Crystal record: Ta4AuC2Sb (P-6m2)

Ta4AuC2Sb was built from Ta4AuC2As (P-6m2) by replacing As by Sb.

Method
The geometry is from r2SCAN (VASP, 520 eV cutoff) under symmetry constraints. Values from the machine-learned potential PET-MAD-S 1.6 follow a separate relaxation.

Computing times, on virtual CPUs of a shared AMD EPYC server
Method | k-points | One run
r2SCAN (VASP) | 12×12×3 | 4.9 min on 1 CPU
MS-PBEl (VASP) | 12×12×3 | 4.1 min on 1 CPU
PET-MAD-S 1.6 | n/a | under 1 s on 1 CPU
One run is the wall time to compute the 8-atom cell from scratch, at fixed geometry with those k-points, plus any analysis of its bands, orbitals and charges, which differs between methods.

The formation energy's elemental references include diamond-cubic C. The density of states is a broadened average over interpolated bands, and can be 20% or more from the value at the Fermi level itself.

Structure
The crystal is hexagonal (P-6m2). Its primitive cell in fractional coordinates:
a, b, c = 3.272, 3.272, 13.199 Å; α, β, γ = 90°, 90°, 120°
C 0.6667 0.3333 0.249
C 0.6667 0.3333 0.751
Sb 0.3333 0.6667 0.5
Ta 0 0 0.3353
Ta 0 0 0.6647
Ta 0.3333 0.6667 0.1647
Ta 0.3333 0.6667 0.8353
Au 0 0 0

Properties
Formation energy (eV/atom): r2SCAN gives −0.416, PET-MAD-S 1.6 gives −0.441
Volume per atom (Å³): r2SCAN gives 15.29, PET-MAD-S 1.6 gives 15.16
Bulk modulus (GPa): PET-MAD-S 1.6 gives 191
Density of states at E_F (states/eV per atom): r2SCAN gives 0.29

It has no band gap in r2SCAN, and the states at the Fermi level are mainly Ta d.

Stability
At 0 K, PET-MAD-S 1.6 finds no imaginary vibration in a supercell of 32 atoms.